Magnetic moments of EuSrNb2O7 (Cmc21)

The starting structure is that of Sr2Nb2O7 (Cmc21), with the Sr on one of its sites replaced by Eu.

Method
VASP relaxed the atoms and the lattice in PBE+U, with PBE PAW potentials (O, Sr_sv, Nb_pv, Eu), a 520 eV cutoff, Gaussian smearing of 0.05 eV, U = 6 eV on Eu f and 6×4×6 k-points along the computed cell's own vectors. The spins are collinear and spin–orbit coupling is left out, so no moment has an orbital part. An atom's moment is the part within a sphere round it, so the atoms' moments needn't add up to the cell's. In a test, a search of spin orders like the one below ended with antiparallel spins for three in four known antiferromagnets, and with parallel ones for seven in eight ferromagnets.

Computing times, on virtual CPUs of a shared server
Method | k-points | Work | Runs | Total CPU time
PBE+U (VASP) | 6×4×6 | 1 cell of 22 atoms, relaxed | 5 | 49 h
A total includes any relaxation, mostly from another method's geometry, and further runs for band edges, spin states, other properties or references, whose cells and meshes can differ.

The PBE+U formation energy is against the pure elements, each relaxed by the same method. It includes the fitted corrections of Wang et al. (2021) that the Materials Project uses: −0.687 eV for each O. In a test on known compounds, such values lay typically 0.05 eV per atom from measured enthalpies, and over 0.18 in one case of ten. It doesn't show whether the crystal is stable against other compounds.

Structure
The crystal is orthorhombic (Cmc21). Its 22-atom cell in JSON:
{"lattice_angstrom": [[4.0027, 0.0, 0.0], [0.0, 0.0, 5.8176], [2.0014, -13.6703, 0.0]], "species": ["O", "O", "O", "O", "O", "O", "O", "O", "O", "O", "O", "O", "O", "O", "Sr", "Sr", "Nb", "Nb", "Nb", "Nb", "Eu", "Eu"], "fractional": [[0.5483, 0.94, 0.9034], [0.4517, 0.44, 0.0966], [0.0925, 0.6646, 0.8151], [0.9075, 0.1646, 0.1849], [0.1999, 0.7653, 0.6002], [0.8001, 0.2653, 0.3998], [0.7853, 0.7902, 0.4294], [0.2147, 0.2902, 0.5706], [0.0083, 0.2189, 0.9833], [0.9917, 0.7189, 0.0167], [0.1109, 0.1733, 0.7781], [0.8891, 0.6733, 0.2219], [0.6506, 0.4665, 0.6988], [0.3494, 0.9665, 0.3012], [0.551, 0.4756, 0.8979], [0.449, 0.9756, 0.1021], [0.161, 0.5032, 0.678], [0.839, 0.0032, 0.322], [0.9417, 0.4732, 0.1167], [0.0583, 0.9732, 0.8833], [0.7104, 0.0393, 0.5792], [0.2896, 0.5393, 0.4208]]}

Spin moments in μB, in the same order of atoms:
PBE+U: 0.00 0.00 0.00 0.00 −0.02 −0.02 −0.03 −0.03 0.00 0.00 0.00 0.00 0.00 0.00 0.00 0.00 0.03 0.03 0.00 0.00 6.71 6.71

Results
Property | Method and value
Net spin moment of the 22-atom cell | PBE+U gives 14.00 μB
Formation energy | PBE+U gives −3.288 eV/atom
Volume | PBE+U gives 14.47 Å³ per atom

In PBE+U the state given has parallel spins, and a gap at the computed k-points. Its spins started with sizes of 0.6 μB on Nb and 7 μB on Eu. The crystal was first relaxed from a start with parallel spins, and one other pattern of signs was then tried at that geometry. The first state is the one given. The other had antiparallel spins that cancel, and lay within 1 meV per atom of Eu of it, above or below. So small a difference leaves the true order open. The relaxation kept the symmetry of the atoms and their starting spins. Any distortions of under 0.02 Å were then averaged out.